Relaxed structures: Sc2In2S

In Sc2In2S, every Sc atom was replaced by Y, Er, Lu or Bi. Each began in the structure of Sc2In2S, and the atoms and the lattice relaxed within its symmetry.

Sc2In2S (R-3m), relaxed in PBEsol (our DFT code):
{"group": "R-3m", "cell": {"a": 3.477, "c": 31.267}, "sites": [["In", "6c", 0, 0, 0.4551], ["S", "3a", 0, 0, 0], ["Sc", "6c", 0, 0, 0.2861]]}

Sc2In2S (R-3m), relaxed in AM05 (VASP):
{"group": "R-3m", "cell": {"a": 3.478, "c": 31.362}, "sites": [["In", "6c", 0, 0, 0.4552], ["S", "3a", 0, 0, 0], ["Sc", "6c", 0, 0, 0.286]]}

Sc2In2S (R-3m), relaxed in vdW-DF2 (VASP):
{"group": "R-3m", "cell": {"a": 3.656, "c": 32.061}, "sites": [["In", "6c", 0, 0, 0.4542], ["S", "3a", 0, 0, 0], ["Sc", "6c", 0, 0, 0.2859]]}

Sc2In2S (R-3m), relaxed in HISS (our DFT code):
{"group": "R-3m", "cell": {"a": 3.514, "c": 31.36}, "sites": [["In", "6c", 0, 0, 0.4555], ["S", "3a", 0, 0, 0], ["Sc", "6c", 0, 0, 0.2856]]}

Sc2In2S (R-3m), relaxed in LDA (CP2K):
{"group": "R-3m", "cell": {"a": 3.445, "c": 30.864}, "sites": [["In", "6c", 0, 0, 0.4549], ["S", "3a", 0, 0, 0], ["Sc", "6c", 0, 0, 0.2861]]}

Y2In2S (R-3m), relaxed in vdW-DF2 (VASP):
{"group": "R-3m", "cell": {"a": 3.846, "c": 33.738}, "sites": [["In", "6c", 0, 0, 0.4564], ["S", "3a", 0, 0, 0], ["Y", "6c", 0, 0, 0.2834]]}

Y2In2S (R-3m), relaxed in HSE06 (our DFT code):
{"group": "R-3m", "cell": {"a": 3.733, "c": 32.864}, "sites": [["In", "6c", 0, 0, 0.4573], ["S", "3a", 0, 0, 0], ["Y", "6c", 0, 0, 0.2841]]}

Y2In2S (R-3m), relaxed in HISS (our DFT code):
{"group": "R-3m", "cell": {"a": 3.733, "c": 32.783}, "sites": [["In", "6c", 0, 0, 0.4574], ["S", "3a", 0, 0, 0], ["Y", "6c", 0, 0, 0.2838]]}

Er2In2S (R-3m), spin-polarized, relaxed in r2SCAN (our DFT code):
{"group": "R-3m", "cell": {"a": 3.77, "c": 32.704}, "sites": [["Er", "6c", 0, 0, 0.2829], ["In", "6c", 0, 0, 0.4571], ["S", "3a", 0, 0, 0]]}

Er2In2S (R-3m), spin-polarized, relaxed in HSE06 (our DFT code):
{"group": "R-3m", "cell": {"a": 3.881, "c": 33.531}, "sites": [["Er", "6c", 0, 0, 0.2822], ["In", "6c", 0, 0, 0.4583], ["S", "3a", 0, 0, 0]]}

Lu2In2S (R-3m), relaxed in vdW-DF2 (VASP):
{"group": "R-3m", "cell": {"a": 3.732, "c": 33.694}, "sites": [["In", "6c", 0, 0, 0.4562], ["Lu", "6c", 0, 0, 0.2826], ["S", "3a", 0, 0, 0]]}

Lu2In2S (R-3m), relaxed in r2SCAN (our DFT code):
{"group": "R-3m", "cell": {"a": 3.622, "c": 32.381}, "sites": [["In", "6c", 0, 0, 0.4566], ["Lu", "6c", 0, 0, 0.2836], ["S", "3a", 0, 0, 0]]}

Lu2In2S (R-3m), relaxed in HSE06 (our DFT code):
{"group": "R-3m", "cell": {"a": 3.629, "c": 32.659}, "sites": [["In", "6c", 0, 0, 0.4569], ["Lu", "6c", 0, 0, 0.2836], ["S", "3a", 0, 0, 0]]}

Lu2In2S (R-3m), relaxed in HISS (our DFT code):
{"group": "R-3m", "cell": {"a": 3.624, "c": 32.571}, "sites": [["In", "6c", 0, 0, 0.457], ["Lu", "6c", 0, 0, 0.2834], ["S", "3a", 0, 0, 0]]}

Bi2In2S (R-3m), unstable to distortion according to a learned potential, relaxed in AM05 (VASP):
{"group": "R-3m", "cell": {"a": 3.519, "c": 37.526}, "sites": [["Bi", "6c", 0, 0, 0.2787], ["In", "6c", 0, 0, 0.4604], ["S", "3a", 0, 0, 0]]}

Bi2In2S (R-3m), unstable to distortion according to a learned potential, relaxed in vdW-DF2 (VASP):
{"group": "R-3m", "cell": {"a": 3.803, "c": 39.614}, "sites": [["Bi", "6c", 0, 0, 0.2806], ["In", "6c", 0, 0, 0.4586], ["S", "3a", 0, 0, 0]]}

Bi2In2S (R-3m), unstable to distortion according to a learned potential, relaxed in r2SCAN (our DFT code):
{"group": "R-3m", "cell": {"a": 3.584, "c": 37.443}, "sites": [["Bi", "6c", 0, 0, 0.2784], ["In", "6c", 0, 0, 0.4602], ["S", "3a", 0, 0, 0]]}

Bi2In2S (R-3m), unstable to distortion according to a learned potential, relaxed in HSE06 (our DFT code):
{"group": "R-3m", "cell": {"a": 3.611, "c": 36.542}, "sites": [["Bi", "6c", 0, 0, 0.2776], ["In", "6c", 0, 0, 0.4598], ["S", "3a", 0, 0, 0]]}

Bi2In2S (R-3m), unstable to distortion according to a learned potential, relaxed in HISS (our DFT code):
{"group": "R-3m", "cell": {"a": 3.625, "c": 35.97}, "sites": [["Bi", "6c", 0, 0, 0.2771], ["In", "6c", 0, 0, 0.4597], ["S", "3a", 0, 0, 0]]}

Bi2In2S (R-3m), unstable to distortion according to a learned potential, relaxed in LDA (CP2K):
{"group": "R-3m", "cell": {"a": 3.529, "c": 36.878}, "sites": [["Bi", "6c", 0, 0, 0.2782], ["In", "6c", 0, 0, 0.4603], ["S", "3a", 0, 0, 0]]}

Lu2In2S (R-3m), held on the lattice of Sc2In2S, relaxed in PBEsol (our DFT code):
{"group": "R-3m", "cell": {"a": 3.477, "c": 31.267}, "sites": [["In", "6c", 0, 0, 0.4568], ["Lu", "6c", 0, 0, 0.2834], ["S", "3a", 0, 0, 0]]}

Lu2In2S (R-3m), held on the lattice of Sc2In2S, relaxed in vdW-DF2 (VASP):
{"group": "R-3m", "cell": {"a": 3.656, "c": 32.064}, "sites": [["In", "6c", 0, 0, 0.4564], ["Lu", "6c", 0, 0, 0.2824], ["S", "3a", 0, 0, 0]]}

Lu2In2S (R-3m), held on the lattice of Sc2In2S, relaxed in r2SCAN (our DFT code):
{"group": "R-3m", "cell": {"a": 3.53, "c": 31.417}, "sites": [["In", "6c", 0, 0, 0.4568], ["Lu", "6c", 0, 0, 0.2831], ["S", "3a", 0, 0, 0]]}

Lu2In2S (R-3m), held on the lattice of Sc2In2S, relaxed in HSE06 (our DFT code):
{"group": "R-3m", "cell": {"a": 3.521, "c": 31.42}, "sites": [["In", "6c", 0, 0, 0.4571], ["Lu", "6c", 0, 0, 0.2832], ["S", "3a", 0, 0, 0]]}

Lu2In2S (R-3m), held on the lattice of Sc2In2S, relaxed in HISS (our DFT code):
{"group": "R-3m", "cell": {"a": 3.514, "c": 31.361}, "sites": [["In", "6c", 0, 0, 0.4572], ["Lu", "6c", 0, 0, 0.283], ["S", "3a", 0, 0, 0]]}
